Relaxed structures: Ti2Al

One point defect at a time was put into Ti2Al: Al vacancy; Ti-on-Al antisite; Ti vacancy (next to 6 Al and 6 Ti). The perfect cell has 36 atoms. Its lattice was held, and the atoms relaxed.

Ti2Al (P-62m), relaxed in r2SCAN+D3(BJ):
{"group": "P-62m", "cell": {"a": 5.006, "c": 4.518}, "sites": [["Al", "2c", "1/3", "2/3", 0], ["Ti", "1a", 0, 0, 0], ["Ti", "3g", 0, 0.3753, 0.5]]}

A neutral Al vacancy in Ti2Al (P-62m), 36-atom cell, relaxed in r2SCAN:
{"group": "P-6", "cell": {"a": 8.734, "c": 9.085}, "sites": [["Al", "1a", 0, 0, 0], ["Al", "1b", 0, 0, 0.5], ["Al", "1c", "1/3", "2/3", 0], ["Al", "1d", "1/3", "2/3", 0.5], ["Al", "1f", "2/3", "1/3", 0.5], ["Al", "3j", 0.0058, 0.675, 0], ["Al", "3k", 0.3341, 0.3327, 0.5], ["Ti", "3j", 0.3378, 0.0066, 0], ["Ti", "3k", 0.0005, 0.3343, 0.5], ["Ti", "6l", 0.2081, 0.7499, 0.2501], ["Ti", "6l", 0.2093, 0.1247, 0.2495], ["Ti", "6l", 0.5405, 0.4141, 0.2479]]}

A neutral Al vacancy in Ti2Al (P-62m), 36-atom cell, relaxed in PBEsol:
{"group": "P-6", "cell": {"a": 8.665, "c": 9.041}, "sites": [["Al", "1a", 0, 0, 0], ["Al", "1b", 0, 0, 0.5], ["Al", "1d", "1/3", "2/3", 0.5], ["Al", "1e", "2/3", "1/3", 0], ["Al", "1f", "2/3", "1/3", 0.5], ["Al", "3j", 0.3304, 0.0048, 0], ["Al", "3k", 0.0014, 0.3341, 0.5], ["Ti", "3j", 0.0078, 0.6687, 0], ["Ti", "3k", 0.3344, 0.3338, 0.5], ["Ti", "6l", 0.086, 0.21, 0.2496], ["Ti", "6l", 0.1257, 0.5413, 0.2482], ["Ti", "6l", 0.4575, 0.2085, 0.2498]]}

A neutral Al vacancy in Ti2Al (P-62m), 36-atom cell, relaxed in r2SCAN+D3(BJ):
{"group": "P-6", "cell": {"a": 8.67, "c": 9.036}, "sites": [["Al", "1a", 0, 0, 0], ["Al", "1b", 0, 0, 0.5], ["Al", "1d", "1/3", "2/3", 0.5], ["Al", "1e", "2/3", "1/3", 0], ["Al", "1f", "2/3", "1/3", 0.5], ["Al", "3j", 0.3307, 0.0061, 0], ["Al", "3k", 0.0014, 0.3344, 0.5], ["Ti", "3j", 0.0076, 0.6689, 0], ["Ti", "3k", 0.3343, 0.3339, 0.5], ["Ti", "6l", 0.0851, 0.2095, 0.2497], ["Ti", "6l", 0.1263, 0.5406, 0.2476], ["Ti", "6l", 0.4579, 0.2084, 0.2501]]}

A neutral Ti-on-Al antisite in Ti2Al (P-62m), 36-atom cell, relaxed in r2SCAN:
{"group": "P-6", "cell": {"a": 8.734, "c": 9.085}, "sites": [["Al", "1a", 0, 0, 0], ["Al", "1b", 0, 0, 0.5], ["Al", "1c", "1/3", "2/3", 0], ["Al", "1d", "1/3", "2/3", 0.5], ["Al", "1f", "2/3", "1/3", 0.5], ["Al", "3j", 0.0017, 0.6641, 0], ["Al", "3k", 0.3327, 0.332, 0.5], ["Ti", "1e", "2/3", "1/3", 0], ["Ti", "3j", 0.0033, 0.3337, 0], ["Ti", "3k", 0.0005, 0.3334, 0.5], ["Ti", "6l", 0.2085, 0.7492, 0.2515], ["Ti", "6l", 0.2089, 0.1267, 0.2489], ["Ti", "6l", 0.543, 0.4194, 0.2521]]}

A neutral Ti-on-Al antisite in Ti2Al (P-62m), 36-atom cell, relaxed in PBEsol:
{"group": "P-6", "cell": {"a": 8.665, "c": 9.041}, "sites": [["Al", "1a", 0, 0, 0], ["Al", "1b", 0, 0, 0.5], ["Al", "1d", "1/3", "2/3", 0.5], ["Al", "1e", "2/3", "1/3", 0], ["Al", "1f", "2/3", "1/3", 0.5], ["Al", "3j", 0.3371, 0.0015, 0], ["Al", "3k", 0.0007, 0.3327, 0.5], ["Ti", "1c", "1/3", "2/3", 0], ["Ti", "3j", 0.3333, 0.3308, 0], ["Ti", "3k", 0.3336, 0.3333, 0.5], ["Ti", "6l", 0.0836, 0.2094, 0.249], ["Ti", "6l", 0.1233, 0.5435, 0.2516], ["Ti", "6l", 0.4584, 0.2092, 0.2515]]}

A neutral Ti-on-Al antisite in Ti2Al (P-62m), 36-atom cell, relaxed in r2SCAN+D3(BJ):
{"group": "P-6", "cell": {"a": 8.67, "c": 9.036}, "sites": [["Al", "1a", 0, 0, 0], ["Al", "1b", 0, 0, 0.5], ["Al", "1d", "1/3", "2/3", 0.5], ["Al", "1e", "2/3", "1/3", 0], ["Al", "1f", "2/3", "1/3", 0.5], ["Al", "3j", 0.3375, 0.0019, 0], ["Al", "3k", 0.0008, 0.3328, 0.5], ["Ti", "1c", "1/3", "2/3", 0], ["Ti", "3j", 0.3337, 0.3305, 0], ["Ti", "3k", 0.3334, 0.3329, 0.5], ["Ti", "6l", 0.0828, 0.2092, 0.2489], ["Ti", "6l", 0.1233, 0.5432, 0.2521], ["Ti", "6l", 0.459, 0.2088, 0.2515]]}

A neutral Ti vacancy (next to 6 Al and 6 Ti) in Ti2Al (P-62m), 36-atom cell, relaxed in r2SCAN:
{"group": "P-6m2", "cell": {"a": 8.734, "c": 9.085}, "sites": [["Al", "6l", 0.0078, 0.3374, 0], ["Al", "6m", 0.3369, 0.0022, 0.5], ["Ti", "1b", 0, 0, 0.5], ["Ti", "1c", "1/3", "2/3", 0], ["Ti", "1d", "1/3", "2/3", 0.5], ["Ti", "1e", "2/3", "1/3", 0], ["Ti", "1f", "2/3", "1/3", 0.5], ["Ti", "6n", 0.2111, 0.4221, 0.2548], ["Ti", "6n", 0.2474, 0.1237, 0.2536], ["Ti", "6n", 0.541, 0.0819, 0.2477]]}

A neutral Ti vacancy (next to 6 Al and 6 Ti) in Ti2Al (P-62m), 36-atom cell, relaxed in PBEsol:
{"group": "P-6m2", "cell": {"a": 8.665, "c": 9.041}, "sites": [["Al", "6l", 0.0051, 0.3314, 0], ["Al", "6m", 0.3358, 0.0038, 0.5], ["Ti", "1a", 0, 0, 0], ["Ti", "1b", 0, 0, 0.5], ["Ti", "1d", "1/3", "2/3", 0.5], ["Ti", "1e", "2/3", "1/3", 0], ["Ti", "1f", "2/3", "1/3", 0.5], ["Ti", "6n", 0.0872, 0.5436, 0.2538], ["Ti", "6n", 0.1215, 0.243, 0.255], ["Ti", "6n", 0.4169, 0.2085, 0.2473]]}

A neutral Ti vacancy (next to 6 Al and 6 Ti) in Ti2Al (P-62m), 36-atom cell, relaxed in r2SCAN+D3(BJ):
{"group": "P-6m2", "cell": {"a": 8.67, "c": 9.036}, "sites": [["Al", "6l", 0.0045, 0.3303, 0], ["Al", "6m", 0.3357, 0.0035, 0.5], ["Ti", "1a", 0, 0, 0], ["Ti", "1b", 0, 0, 0.5], ["Ti", "1d", "1/3", "2/3", 0.5], ["Ti", "1e", "2/3", "1/3", 0], ["Ti", "1f", "2/3", "1/3", 0.5], ["Ti", "6n", 0.087, 0.5435, 0.2529], ["Ti", "6n", 0.1221, 0.2442, 0.2549], ["Ti", "6n", 0.416, 0.208, 0.2475]]}
